Relaxed structures: Al3PSb2

In Al3PSb2, one P atom in 8 (site 2 of 2) was replaced by Si or Ge. All runs used one cell of 48 atoms, in which the atoms and the lattice relaxed.

Al3PSb2 (P3m1), relaxed in BEEF-vdW (VASP):
{"group": "P3m1", "cell": {"a": 4.242, "c": 20.849}, "sites": [["Al", "1a", 0, 0, 0.1714], ["Al", "1a", 0, 0, 0.6713], ["Al", "1b", "1/3", "2/3", 0.3179], ["Al", "1b", "1/3", "2/3", 0.848], ["Al", "1c", "2/3", "1/3", 0.4947], ["Al", "1c", "2/3", "1/3", 0.9945], ["P", "1b", "1/3", "2/3", 0.2033], ["P", "1c", "2/3", "1/3", 0.8799], ["Sb", "1a", 0, 0, 0.0423], ["Sb", "1a", 0, 0, 0.5422], ["Sb", "1b", "1/3", "2/3", 0.7187], ["Sb", "1c", "2/3", "1/3", 0.3658]]}

Al3PSb2 (P3m1), relaxed in r2SCAN+D3(BJ)-ATM+SOC (our DFT code):
{"group": "P3m1", "cell": {"a": 4.185, "c": 20.564}, "sites": [["Al", "1a", 0, 0, 0.3289], ["Al", "1a", 0, 0, 0.8287], ["Al", "1b", "1/3", "2/3", 0.1525], ["Al", "1b", "1/3", "2/3", 0.6816], ["Al", "1c", "2/3", "1/3", 0.0054], ["Al", "1c", "2/3", "1/3", 0.5051], ["P", "1b", "1/3", "2/3", 0.7968], ["P", "1c", "2/3", "1/3", 0.1206], ["Sb", "1a", 0, 0, 0.4577], ["Sb", "1a", 0, 0, 0.9576], ["Sb", "1b", "1/3", "2/3", 0.2815], ["Sb", "1c", "2/3", "1/3", 0.6338]]}

Al3PSb2 (P3m1), relaxed in HSE06 (our DFT code):
{"group": "P3m1", "cell": {"a": 4.195, "c": 20.634}, "sites": [["Al", "1a", 0, 0, 0.1713], ["Al", "1a", 0, 0, 0.6711], ["Al", "1b", "1/3", "2/3", 0.3185], ["Al", "1b", "1/3", "2/3", 0.8475], ["Al", "1c", "2/3", "1/3", 0.495], ["Al", "1c", "2/3", "1/3", 0.9946], ["P", "1b", "1/3", "2/3", 0.2033], ["P", "1c", "2/3", "1/3", 0.8795], ["Sb", "1a", 0, 0, 0.0423], ["Sb", "1a", 0, 0, 0.5423], ["Sb", "1b", "1/3", "2/3", 0.7184], ["Sb", "1c", "2/3", "1/3", 0.3662]]}

Si substituting for P (site 2 of 2) in Al3PSb2 (P3m1), 1 in 8, relaxed in r2SCAN (our DFT code):
{"group": "P3m1", "cell": {"a": 8.388, "c": 20.791}, "sites": [["Al", "1a", 0, 0, 0.4944], ["Al", "1a", 0, 0, 0.9935], ["Al", "1b", "1/3", "2/3", 0.3185], ["Al", "1b", "1/3", "2/3", 0.8483], ["Al", "1c", "2/3", "1/3", 0.1711], ["Al", "1c", "2/3", "1/3", 0.6677], ["Al", "3d", 0.0011, 0.5006, 0.9927], ["Al", "3d", 0.0014, 0.5007, 0.494], ["Al", "3d", 0.1658, 0.3316, 0.6716], ["Al", "3d", 0.1675, 0.335, 0.1719], ["Al", "3d", 0.3319, 0.1659, 0.8488], ["Al", "3d", 0.3335, 0.1667, 0.318], ["P", "1b", "1/3", "2/3", 0.2049], ["P", "3d", 0.3335, 0.1667, 0.2038], ["P", "3d", 0.5004, 0.0008, 0.8788], ["Sb", "1a", 0, 0, 0.3664], ["Sb", "1b", "1/3", "2/3", 0.7189], ["Sb", "1c", "2/3", "1/3", 0.0425], ["Sb", "1c", "2/3", "1/3", 0.5403], ["Sb", "3d", 0.0001, 0.5, 0.3664], ["Sb", "3d", 0.1666, 0.3333, 0.5429], ["Sb", "3d", 0.167, 0.334, 0.0442], ["Sb", "3d", 0.3376, 0.1688, 0.7186], ["Si", "1a", 0, 0, 0.8781]]}

Si substituting for P (site 2 of 2) in Al3PSb2 (P3m1), 1 in 8, relaxed in PBEsol (our DFT code):
{"group": "P3m1", "cell": {"a": 8.359, "c": 20.733}, "sites": [["Al", "1a", 0, 0, 0.4943], ["Al", "1a", 0, 0, 0.9932], ["Al", "1b", "1/3", "2/3", 0.3181], ["Al", "1b", "1/3", "2/3", 0.8486], ["Al", "1c", "2/3", "1/3", 0.1711], ["Al", "1c", "2/3", "1/3", 0.6673], ["Al", "3d", 0.0014, 0.5007, 0.9926], ["Al", "3d", 0.0019, 0.501, 0.494], ["Al", "3d", 0.1656, 0.3311, 0.6719], ["Al", "3d", 0.1675, 0.335, 0.1721], ["Al", "3d", 0.3325, 0.1663, 0.8493], ["Al", "3d", 0.3336, 0.1668, 0.3176], ["P", "1b", "1/3", "2/3", 0.2044], ["P", "3d", 0.3335, 0.1667, 0.2032], ["P", "3d", 0.5004, 0.0009, 0.8785], ["Sb", "1a", 0, 0, 0.3663], ["Sb", "1b", "1/3", "2/3", 0.7192], ["Sb", "1c", "2/3", "1/3", 0.0425], ["Sb", "1c", "2/3", "1/3", 0.54], ["Sb", "3d", 0.0002, 0.5001, 0.3664], ["Sb", "3d", 0.1665, 0.3331, 0.5434], ["Sb", "3d", 0.1668, 0.3337, 0.0443], ["Sb", "3d", 0.3384, 0.1692, 0.7193], ["Si", "1a", 0, 0, 0.8774]]}

Si substituting for P (site 2 of 2) in Al3PSb2 (P3m1), 1 in 8, relaxed in BEEF-vdW (VASP):
{"group": "P3m1", "cell": {"a": 8.465, "c": 21.006}, "sites": [["Al", "1a", 0, 0, 0.4942], ["Al", "1a", 0, 0, 0.9935], ["Al", "1b", "1/3", "2/3", 0.3179], ["Al", "1b", "1/3", "2/3", 0.8488], ["Al", "1c", "2/3", "1/3", 0.1711], ["Al", "1c", "2/3", "1/3", 0.6679], ["Al", "3d", 0.0012, 0.5006, 0.9924], ["Al", "3d", 0.0015, 0.5007, 0.4939], ["Al", "3d", 0.1657, 0.3313, 0.6719], ["Al", "3d", 0.1676, 0.3351, 0.1719], ["Al", "3d", 0.3314, 0.1657, 0.8495], ["Al", "3d", 0.3335, 0.1668, 0.3172], ["P", "1b", "1/3", "2/3", 0.2048], ["P", "3d", 0.3335, 0.1667, 0.2036], ["P", "3d", 0.5005, 0.001, 0.879], ["Sb", "1a", 0, 0, 0.366], ["Sb", "1b", "1/3", "2/3", 0.7192], ["Sb", "1c", "2/3", "1/3", 0.0423], ["Sb", "1c", "2/3", "1/3", 0.5403], ["Sb", "3d", 0.0001, 0.5, 0.3661], ["Sb", "3d", 0.1666, 0.3332, 0.543], ["Sb", "3d", 0.1669, 0.3338, 0.0441], ["Sb", "3d", 0.3378, 0.1689, 0.7192], ["Si", "1a", 0, 0, 0.8785]]}

Si substituting for P (site 2 of 2) in Al3PSb2 (P3m1), 1 in 8, relaxed in r2SCAN+D3(BJ)-ATM+SOC (our DFT code):
{"group": "P3m1", "cell": {"a": 8.356, "c": 20.699}, "sites": [["Al", "1a", 0, 0, 0.4946], ["Al", "1a", 0, 0, 0.9939], ["Al", "1b", "1/3", "2/3", 0.318], ["Al", "1b", "1/3", "2/3", 0.8488], ["Al", "1c", "2/3", "1/3", 0.1705], ["Al", "1c", "2/3", "1/3", 0.6678], ["Al", "3d", 0.0012, 0.5006, 0.9931], ["Al", "3d", 0.0015, 0.5008, 0.4943], ["Al", "3d", 0.1658, 0.3317, 0.6717], ["Al", "3d", 0.1674, 0.3349, 0.1714], ["Al", "3d", 0.3322, 0.1661, 0.8494], ["Al", "3d", 0.3335, 0.1667, 0.3174], ["P", "1b", "1/3", "2/3", 0.2043], ["P", "3d", 0.3335, 0.1667, 0.2033], ["P", "3d", 0.5004, 0.0009, 0.8789], ["Sb", "1a", 0, 0, 0.3665], ["Sb", "1b", "1/3", "2/3", 0.7193], ["Sb", "1c", "2/3", "1/3", 0.0422], ["Sb", "1c", "2/3", "1/3", 0.5403], ["Sb", "3d", 0.0001, 0.5, 0.3665], ["Sb", "3d", 0.1666, 0.3332, 0.543], ["Sb", "3d", 0.1669, 0.3338, 0.0439], ["Sb", "3d", 0.3375, 0.1688, 0.7191], ["Si", "1a", 0, 0, 0.878]]}

Si substituting for P (site 2 of 2) in Al3PSb2 (P3m1), 1 in 8, relaxed in HSE06 (our DFT code):
{"group": "P3m1", "cell": {"a": 8.375, "c": 20.774}, "sites": [["Al", "1a", 0, 0, 0.4942], ["Al", "1a", 0, 0, 0.994], ["Al", "1b", "1/3", "2/3", 0.3184], ["Al", "1b", "1/3", "2/3", 0.8485], ["Al", "1c", "2/3", "1/3", 0.1709], ["Al", "1c", "2/3", "1/3", 0.6675], ["Al", "3d", 0.0011, 0.5006, 0.993], ["Al", "3d", 0.0015, 0.5007, 0.4939], ["Al", "3d", 0.1658, 0.3317, 0.6714], ["Al", "3d", 0.1675, 0.335, 0.1717], ["Al", "3d", 0.3322, 0.1661, 0.849], ["Al", "3d", 0.3335, 0.1667, 0.3178], ["P", "1b", "1/3", "2/3", 0.2048], ["P", "3d", 0.3335, 0.1667, 0.2037], ["P", "3d", 0.5004, 0.0009, 0.8789], ["Sb", "1a", 0, 0, 0.3663], ["Sb", "1b", "1/3", "2/3", 0.719], ["Sb", "1c", "2/3", "1/3", 0.0424], ["Sb", "1c", "2/3", "1/3", 0.5403], ["Sb", "3d", 0, 0.5, 0.3664], ["Sb", "3d", 0.1666, 0.3332, 0.543], ["Sb", "3d", 0.167, 0.3341, 0.0442], ["Sb", "3d", 0.3376, 0.1688, 0.7189], ["Si", "1a", 0, 0, 0.8783]]}

Ge substituting for P (site 2 of 2) in Al3PSb2 (P3m1), 1 in 8, relaxed in r2SCAN (our DFT code):
{"group": "P3m1", "cell": {"a": 8.391, "c": 20.795}, "sites": [["Al", "1a", 0, 0, 0.4944], ["Al", "1a", 0, 0, 0.9942], ["Al", "1b", "1/3", "2/3", 0.3186], ["Al", "1b", "1/3", "2/3", 0.8481], ["Al", "1c", "2/3", "1/3", 0.1712], ["Al", "1c", "2/3", "1/3", 0.6673], ["Al", "3d", 0.001, 0.5005, 0.9928], ["Al", "3d", 0.0015, 0.5008, 0.494], ["Al", "3d", 0.1658, 0.3317, 0.6716], ["Al", "3d", 0.1676, 0.3351, 0.1721], ["Al", "3d", 0.3335, 0.1667, 0.3181], ["Al", "3d", 0.3337, 0.1669, 0.8484], ["Ge", "1a", 0, 0, 0.8777], ["P", "1b", "1/3", "2/3", 0.2051], ["P", "3d", 0.3335, 0.1667, 0.2039], ["P", "3d", 0.5004, 0.0008, 0.8789], ["Sb", "1a", 0, 0, 0.3665], ["Sb", "1b", "1/3", "2/3", 0.7188], ["Sb", "1c", "2/3", "1/3", 0.0425], ["Sb", "1c", "2/3", "1/3", 0.54], ["Sb", "3d", 0.0001, 0.5001, 0.3664], ["Sb", "3d", 0.1666, 0.3333, 0.543], ["Sb", "3d", 0.1672, 0.3344, 0.0444], ["Sb", "3d", 0.338, 0.169, 0.7184]]}

Ge substituting for P (site 2 of 2) in Al3PSb2 (P3m1), 1 in 8, relaxed in PBEsol (our DFT code):
{"group": "P3m1", "cell": {"a": 8.363, "c": 20.738}, "sites": [["Al", "1a", 0, 0, 0.4943], ["Al", "1a", 0, 0, 0.9939], ["Al", "1b", "1/3", "2/3", 0.3183], ["Al", "1b", "1/3", "2/3", 0.8484], ["Al", "1c", "2/3", "1/3", 0.1712], ["Al", "1c", "2/3", "1/3", 0.6667], ["Al", "3d", 0.0012, 0.5006, 0.9927], ["Al", "3d", 0.0022, 0.5011, 0.4939], ["Al", "3d", 0.1656, 0.3311, 0.672], ["Al", "3d", 0.1676, 0.3352, 0.1722], ["Al", "3d", 0.3336, 0.1668, 0.3177], ["Al", "3d", 0.3346, 0.1673, 0.8489], ["Ge", "1a", 0, 0, 0.877], ["P", "1b", "1/3", "2/3", 0.2046], ["P", "3d", 0.3334, 0.1667, 0.2033], ["P", "3d", 0.5004, 0.0008, 0.8785], ["Sb", "1a", 0, 0, 0.3664], ["Sb", "1b", "1/3", "2/3", 0.7191], ["Sb", "1c", "2/3", "1/3", 0.0425], ["Sb", "1c", "2/3", "1/3", 0.5396], ["Sb", "3d", 0.0002, 0.5001, 0.3664], ["Sb", "3d", 0.1665, 0.3331, 0.5434], ["Sb", "3d", 0.1671, 0.3341, 0.0445], ["Sb", "3d", 0.3389, 0.1695, 0.719]]}

Ge substituting for P (site 2 of 2) in Al3PSb2 (P3m1), 1 in 8, relaxed in BEEF-vdW (VASP):
{"group": "P3m1", "cell": {"a": 8.473, "c": 21.011}, "sites": [["Al", "1a", 0, 0, 0.4942], ["Al", "1a", 0, 0, 0.9946], ["Al", "1b", "1/3", "2/3", 0.3181], ["Al", "1b", "1/3", "2/3", 0.8485], ["Al", "1c", "2/3", "1/3", 0.1713], ["Al", "1c", "2/3", "1/3", 0.667], ["Al", "3d", 0.001, 0.5005, 0.9927], ["Al", "3d", 0.0018, 0.5009, 0.4938], ["Al", "3d", 0.1657, 0.3313, 0.6719], ["Al", "3d", 0.1677, 0.3354, 0.1722], ["Al", "3d", 0.3335, 0.1668, 0.3174], ["Al", "3d", 0.3349, 0.1675, 0.8489], ["Ge", "1a", 0, 0, 0.8779], ["P", "1b", "1/3", "2/3", 0.2051], ["P", "3d", 0.3335, 0.1667, 0.2037], ["P", "3d", 0.5005, 0.0009, 0.8792], ["Sb", "1a", 0, 0, 0.366], ["Sb", "1b", "1/3", "2/3", 0.7191], ["Sb", "1c", "2/3", "1/3", 0.0424], ["Sb", "1c", "2/3", "1/3", 0.5397], ["Sb", "3d", 0.0001, 0.5001, 0.366], ["Sb", "3d", 0.1666, 0.3332, 0.543], ["Sb", "3d", 0.1672, 0.3344, 0.0444], ["Sb", "3d", 0.3386, 0.1693, 0.7188]]}

Ge substituting for P (site 2 of 2) in Al3PSb2 (P3m1), 1 in 8, relaxed in r2SCAN+D3(BJ)-ATM+SOC (our DFT code):
{"group": "P3m1", "cell": {"a": 8.36, "c": 20.702}, "sites": [["Al", "1a", 0, 0, 0.4947], ["Al", "1a", 0, 0, 0.9946], ["Al", "1b", "1/3", "2/3", 0.3181], ["Al", "1b", "1/3", "2/3", 0.8486], ["Al", "1c", "2/3", "1/3", 0.1706], ["Al", "1c", "2/3", "1/3", 0.6674], ["Al", "3d", 0.0011, 0.5005, 0.9932], ["Al", "3d", 0.0017, 0.5008, 0.4943], ["Al", "3d", 0.1659, 0.3317, 0.6717], ["Al", "3d", 0.1675, 0.335, 0.1715], ["Al", "3d", 0.3335, 0.1667, 0.3175], ["Al", "3d", 0.334, 0.167, 0.849], ["Ge", "1a", 0, 0, 0.8776], ["P", "1b", "1/3", "2/3", 0.2045], ["P", "3d", 0.3335, 0.1667, 0.2034], ["P", "3d", 0.5004, 0.0009, 0.8789], ["Sb", "1a", 0, 0, 0.3666], ["Sb", "1b", "1/3", "2/3", 0.7192], ["Sb", "1c", "2/3", "1/3", 0.0422], ["Sb", "1c", "2/3", "1/3", 0.5399], ["Sb", "3d", 0.0001, 0.5001, 0.3665], ["Sb", "3d", 0.1666, 0.3332, 0.543], ["Sb", "3d", 0.1671, 0.3342, 0.044], ["Sb", "3d", 0.3379, 0.1689, 0.7188]]}

Ge substituting for P (site 2 of 2) in Al3PSb2 (P3m1), 1 in 8, relaxed in HSE06 (our DFT code):
{"group": "P3m1", "cell": {"a": 8.38, "c": 20.78}, "sites": [["Al", "1a", 0, 0, 0.4943], ["Al", "1a", 0, 0, 0.9949], ["Al", "1b", "1/3", "2/3", 0.3185], ["Al", "1b", "1/3", "2/3", 0.8483], ["Al", "1c", "2/3", "1/3", 0.171], ["Al", "1c", "2/3", "1/3", 0.667], ["Al", "3d", 0.0009, 0.5005, 0.9931], ["Al", "3d", 0.0017, 0.5008, 0.4939], ["Al", "3d", 0.1658, 0.3317, 0.6714], ["Al", "3d", 0.1676, 0.3352, 0.1719], ["Al", "3d", 0.3335, 0.1667, 0.3179], ["Al", "3d", 0.3347, 0.1673, 0.8486], ["Ge", "1a", 0, 0, 0.878], ["P", "1b", "1/3", "2/3", 0.205], ["P", "3d", 0.3335, 0.1667, 0.2037], ["P", "3d", 0.5004, 0.0008, 0.879], ["Sb", "1a", 0, 0, 0.3664], ["Sb", "1b", "1/3", "2/3", 0.7189], ["Sb", "1c", "2/3", "1/3", 0.0425], ["Sb", "1c", "2/3", "1/3", 0.5399], ["Sb", "3d", 0.0001, 0.5, 0.3664], ["Sb", "3d", 0.1666, 0.3332, 0.5429], ["Sb", "3d", 0.1673, 0.3346, 0.0444], ["Sb", "3d", 0.3381, 0.1691, 0.7186]]}
